Relaxed structures: Cs3MoO3H3

A uniaxial stress strained Cs3MoO3H3 along [1-100]. Positive strain is tensile. Indices refer to the conventional cell of the ordered crystal (R3). The atoms and the rest of the lattice relaxed, so that the only stress is the imposed one.

Cs3MoO3H3 (R3), relaxed in PBEsol (VASP):
{"group": "R3", "cell": {"a": 6.553, "c": 15.92}, "sites": [["Cs", "3a", 0, 0, 0.0023], ["Cs", "3a", 0, 0, 0.25], ["Cs", "3a", 0, 0, 0.4994], ["H", "9b", 0.1964, 0.7379, 0.3346], ["Mo", "3a", 0, 0, 0.7559], ["O", "9b", 0.0396, 0.4808, 0.4635]]}

Cs3MoO3H3 (R3), -1% uniaxial strain along [1-100], relaxed in HSE06 (VASP):
10
Lattice="1.9028 3.3287 5.4249 -3.7993 -0.0079 5.4275 1.9037 -3.3462 5.4351" pbc="T T T"
Cs -0.002 0.006 0.059
Cs 0.004 -0.007 4.026
Cs 0.01 -0.023 8.128
H 0.772 -0.975 10.921
H -1.187 -0.218 10.904
H 0.449 1.108 10.901
Mo 0.002 -0.016 12.299
O -1.026 1.305 12.946
O -0.627 -1.555 12.976
O 1.648 0.224 12.969

Cs3MoO3H3 (R3), -1% uniaxial strain along [1-100], relaxed in PBEsol (VASP):
10
Lattice="1.875 3.2792 5.3177 -3.7435 -0.0083 5.3205 1.8755 -3.2969 5.328" pbc="T T T"
Cs 0 0.006 0.035
Cs 0.004 -0.008 3.994
Cs 0.007 -0.024 7.975
H 0.78 -0.948 10.679
H -1.167 -0.24 10.663
H 0.421 1.101 10.659
Mo 0.002 -0.016 12.068
O -0.621 -1.578 12.733
O 1.665 0.242 12.724
O -1.049 1.312 12.702

Cs3MoO3H3 (R3), -1% uniaxial strain along [1-100], relaxed in r2SCAN (VASP):
10
Lattice="1.8979 3.3159 5.4033 -3.7833 -0.007 5.4032 1.8981 -3.3304 5.4119" pbc="T T T"
Cs -0.001 0.005 0.019
Cs 0.005 -0.007 4.039
Cs 0.01 -0.019 8.067
H 0.745 -1.006 10.874
H -1.196 -0.168 10.856
H 0.501 1.101 10.856
Mo 0.006 -0.014 12.251
O -0.681 -1.542 12.929
O 1.671 0.171 12.927
O -0.984 1.351 12.903

Cs3MoO3H3 (R3), +1% uniaxial strain along [1-100], relaxed in HSE06 (VASP):
10
Lattice="1.9357 3.3217 5.4009 -3.8817 0.0085 5.3994 1.9365 -3.3061 5.3912" pbc="T T T"
Cs 0.004 -0.005 0.058
Cs -0.004 0.007 3.999
Cs -0.013 0.021 8.082
H 0.763 -0.914 10.828
H -1.216 -0.173 10.845
H 0.413 1.164 10.845
Mo -0.003 0.016 12.228
O -0.611 -1.541 12.883
O 1.65 0.253 12.886
O -1.038 1.314 12.909

Cs3MoO3H3 (R3), +1% uniaxial strain along [1-100], relaxed in PBEsol (VASP):
10
Lattice="1.9077 3.2733 5.2958 -3.8242 0.0086 5.2937 1.9084 -3.2573 5.2858" pbc="T T T"
Cs 0.001 -0.005 0.037
Cs -0.004 0.007 3.967
Cs -0.008 0.023 7.928
H 0.774 -0.884 10.591
H -1.196 -0.195 10.606
H 0.384 1.159 10.608
Mo -0.002 0.016 12.001
O -0.601 -1.566 12.642
O 1.668 0.273 12.648
O -1.064 1.318 12.669

Cs3MoO3H3 (R3), +1% uniaxial strain along [1-100], relaxed in r2SCAN (VASP):
10
Lattice="1.9272 3.3093 5.3744 -3.8686 0.007 5.3752 1.9278 -3.2963 5.3663" pbc="T T T"
Cs 0.002 -0.004 0.02
Cs -0.006 0.006 4.009
Cs -0.012 0.019 8.016
H 0.735 -0.947 10.777
H -1.233 -0.141 10.793
H 0.448 1.154 10.792
Mo -0.007 0.013 12.176
O -0.661 -1.537 12.836
O 1.666 0.206 12.838
O -1.013 1.35 12.859

Cs3MoO3H3 (R3), +2% uniaxial strain along [1-100], relaxed in HSE06 (VASP) (doubtful: the cell's symmetry or starting geometry may have kept it from a lower structure):
10
Lattice="1.9233 3.288 5.3946 -3.9514 0.0019 5.4302 1.9247 -3.2865 5.3932" pbc="T T T"
Cs -0.035 0.001 4.008
Cs -3.922 0.002 5.485
Cs -0.125 0.003 8.09
H 0.503 -1.046 10.833
H 0.482 1.065 10.836
H -1.334 -0.009 10.905
Mo -0.056 0.002 12.247
O 1.635 0.018 12.849
O -0.84 -1.452 12.945
O -0.869 1.439 12.949

Cs3MoO3H3 (R3), +2% uniaxial strain along [1-100], relaxed in PBEsol (VASP) (doubtful: the cell's symmetry or starting geometry may have kept it from a lower structure):
10
Lattice="1.8949 3.2375 5.2931 -3.8939 0.0007 5.3291 1.8954 -3.237 5.2926" pbc="T T T"
Cs -0.035 0 3.982
Cs -3.866 0 5.362
Cs -0.118 0.001 7.942
H 0.488 -1.037 10.606
H 0.479 1.044 10.607
H -1.317 -0.004 10.674
Mo -0.057 0.001 12.03
O 1.652 0.007 12.622
O -0.86 -1.465 12.716
O -0.872 1.46 12.717

Cs3MoO3H3 (R3), +2% uniaxial strain along [1-100], relaxed in r2SCAN (VASP) (doubtful: the cell's symmetry or starting geometry may have kept it from a lower structure):
10
Lattice="1.9248 3.2827 5.3652 -3.9283 0.001 5.3919 1.9256 -3.282 5.3645" pbc="T T T"
Cs -0.027 0 4.012
Cs -3.912 0.001 5.41
Cs -0.08 0.001 8.016
H 0.534 -1.056 10.774
H -1.314 -0.006 10.824
H 0.52 1.066 10.775
Mo -0.044 0.001 12.18
O 1.654 0.011 12.805
O -0.851 -1.459 12.872
O -0.869 1.451 12.873

Cs3MoO3H3 (R3), +2% uniaxial strain along [1-100], other dimensions held, relaxed in HSE06 (VASP):
10
Lattice="1.9585 3.3257 5.4124 -3.917 0 5.4124 1.9585 -3.3257 5.4124" pbc="T T T"
Cs 0.008 0.009 0.069
Cs -0.005 -0.003 3.993
Cs -0.017 -0.011 8.108
H 0.417 -1.152 10.879
H -1.216 0.19 10.881
H 0.771 0.93 10.857
Mo 0.006 0.003 12.262
O -1.029 -1.293 12.949
O 1.662 -0.235 12.918
O -0.598 1.562 12.916

Cs3MoO3H3 (R3), +2% uniaxial strain along [1-100], other dimensions held, relaxed in PBEsol (VASP):
10
Lattice="1.9297 3.2768 5.3067 -3.8594 0 5.3067 1.9297 -3.2768 5.3067" pbc="T T T"
Cs 0.003 0.01 0.049
Cs -0.004 -0.004 3.959
Cs -0.008 -0.015 7.953
H 0.384 -1.151 10.644
H -1.195 0.219 10.639
H 0.789 0.895 10.62
Mo 0.005 0.004 12.035
O -1.069 -1.288 12.706
O 1.674 -0.263 12.683
O -0.58 1.592 12.673

Cs3MoO3H3 (R3), +2% uniaxial strain along [1-100], other dimensions held, relaxed in r2SCAN (VASP):
10
Lattice="1.9512 3.3133 5.3874 -3.9024 0 5.3874 1.9512 -3.3133 5.3874" pbc="T T T"
Cs 0.004 0.009 0.03
Cs -0.005 -0.004 4.003
Cs -0.01 -0.012 8.041
H 0.455 -1.149 10.829
H -1.231 0.156 10.829
H 0.748 0.957 10.805
Mo 0.006 0.004 12.21
O -1.006 -1.327 12.9
O 1.679 -0.194 12.872
O -0.639 1.56 12.868
